Monoclinic MgNd2TiO6 from first principles

The starting structure is a calculated one from the Open Quantum Materials Database.

Method
Structure relaxed by PBEsol in our DFT code. Also run on that structure: the hybrid HSE06 (VASP). Relaxed separately: the machine-learned potential SevenNet-0+D3(BJ).

Computing times, on virtual CPUs of a shared AMD EPYC server
Method | k-points | One run
PBEsol (our DFT code) | 5×4×3 | 54 s on 12 CPUs
r2SCAN (VASP) | 5×4×3 | not given
MS0 (VASP) | 5×4×3 | not given
HISS (our DFT code) | 3×2×2 | 22 min on 4 CPUs
HSE06 (VASP) | 3×2×2 | not given
SevenNet-0+D3(BJ) | n/a | under 1 s on 1 CPU
One run is the wall time to compute the 20-atom cell from scratch, at fixed geometry with those k-points, plus any analysis of its bands, orbitals and charges, which differs between methods.

PBEsol: Without U the 4f levels lie too near the Fermi level. HSE06: An open 4f shell can settle in one of several states. Bulk MgNd2TiO6 was computed with parallel spins. At its relaxed geometry under PBEsol, the lower of two antiparallel starts ends within 15 meV per magnetic atom, so the true order is left open.

Structure
The crystal is monoclinic (P21/c). Its primitive cell in extended XYZ format, in Å:
20
Lattice="5.4082 0 -0.0004 0 5.5922 0 -5.4117 0 7.7034" pbc="T T T"
O -1.589 4.517 4.212
O 1.586 1.076 3.491
O -1.12 1.721 7.343
O 1.117 3.872 0.36
O -1.037 1.635 4.239
O 1.034 3.958 3.464
O -1.672 4.431 7.315
O 1.668 1.161 0.388
O 0.501 5.426 5.73
O -0.504 0.166 1.974
O -3.21 2.63 5.825
O 3.207 2.962 1.878
Mg 0 0 0
Mg -2.706 2.796 3.852
Ti -0.002 0 3.852
Ti 2.704 2.796 0
Nd 2.644 5.289 1.934
Nd -2.648 0.303 5.769
Nd 0.058 2.493 1.917
Nd -0.062 3.099 5.786

Properties
Property | PBEsol | HSE06 | SevenNet-0+D3(BJ)
Band gap (eV) | 0.36 | 4.84 | n/a
Formation energy (eV/atom) | −3.273 | n/a | −3.353
Spin moment per atom (μB) | 0.60 | 0.60 | n/a
Volume per atom (Å³) | 11.65 | n/a | 11.94

In PBEsol the valence edge is mainly Nd f; the conduction edge is mainly Nd f.

Stability
At 0 K, SevenNet-0+D3(BJ) finds no imaginary vibration in a supercell of 80 atoms.